Crystal record: Ni8InSn2 (Immm)

The starting structure is a calculated one from the Alexandria database (agm005989885).

r2SCAN: meta-GGA DFT (our DFT code), gave the structure
HSE06: hybrid DFT (our DFT code), at the r2SCAN geometry
PBEsol: plane-wave DFT (our DFT code), relaxed for itself
PET-OMat-S: machine-learned potential, relaxed for itself

Computing times, on virtual CPUs of a shared AMD EPYC server
Method | k-points | One run
r2SCAN (our DFT code) | 9×9×9 | 86 s on 2 CPUs
r2SCAN (VASP) | 9×9×9 | not given
PBEsol (our DFT code) | 9×9×9 | 1.9 min on 1 CPU
OFR2 (VASP) | 9×9×9 | not given
r2SCAN (our DFT code, second run) | 9×9×9 | 1.7 min on 1 CPU
HSE06 (our DFT code) | 9×9×9 | 3.3 min on 16 CPUs
HISS (our DFT code) | 9×9×9 | 2.5 min on 16 CPUs
PET-OMat-S | n/a | under 1 s on 1 CPU
One run is the wall time to compute the 11-atom cell from scratch, at fixed geometry with those k-points, plus any analysis of its bands, orbitals and charges, which differs between methods.

The properties listed below are for a state with no moment on Ni. HSE06 tends to make a metal's bands too wide and its moments too large, so a GGA is often nearer to measurement. The density of states is a broadened average over interpolated bands, and can be 20% or more from the value at the Fermi level itself.

Property | r2SCAN | HSE06 | PBEsol | PET-OMat-S
Formation energy (eV/atom) | −0.048 | n/a | −0.115 | −0.086
Volume per atom (Å³) | 13.41 | n/a | 13.25 | 13.81
Bulk modulus (GPa) | n/a | n/a | 167 | 145
Density of states within 0.4 eV of E_F (states/eV per atom) | 0.89 | 0.53 | 0.95 | n/a
Shear modulus (GPa) | n/a | n/a | 53 | 45
Debye temperature from elasticity (K) | n/a | n/a | 336 | 314
Highest phonon at Γ (cm⁻¹) | n/a | n/a | 266 | 253

It has no band gap in r2SCAN, and the states at the Fermi level are mainly Ni d. It has none in HSE06 or HISS either.

At 0 K, PBEsol finds no imaginary vibration at the zone centre.

data_Ni8InSn2
_symmetry_space_group_name_H-M 'Immm'
_symmetry_Int_Tables_number 71
_cell_length_a 3.647
_cell_length_b 7.335
_cell_length_c 11.024
_cell_angle_alpha 90
_cell_angle_beta 90
_cell_angle_gamma 90
loop_
_atom_site_label
_atom_site_fract_x
_atom_site_fract_y
_atom_site_fract_z
Ni1 0 0.2436 0
Ni2 0 0 0.1738
Ni3 0 0.2539 0.3295
In1 0.5 0 0
Sn1 0 0.5 0.1528